Relaxed structures: AgCl

Films of AgCl with (10-10) faces were cut to different thicknesses. Each has the bulk's composition, and bare surfaces. The in-plane lattice was held at the bulk's, and all atoms relaxed.

The (10-10) surface of AgCl (P63mc), 14.5 Å film, relaxed in PBEsol (Quantum ESPRESSO):
16
Lattice="4.1997 0 0 0 6.6865 0 0 0 25.1131" pbc="T T F"
Cl 2.1 4.302 6.647
Ag 2.1 6.512 7.712
Cl 0 1.294 7.773
Ag 0 4.075 8.003
Ag 0 6.398 9.723
Cl 0 4.008 10.556
Cl 2.1 0.506 11.127
Ag 2.1 2.967 11.612
Ag 2.1 6.31 13.501
Cl 2.1 3.849 13.986
Cl 0 0.665 14.557
Ag 0 3.055 15.39
Ag 0 0.732 17.11
Cl 0 4.638 17.34
Ag 2.1 3.169 17.401
Cl 2.1 0.959 18.466
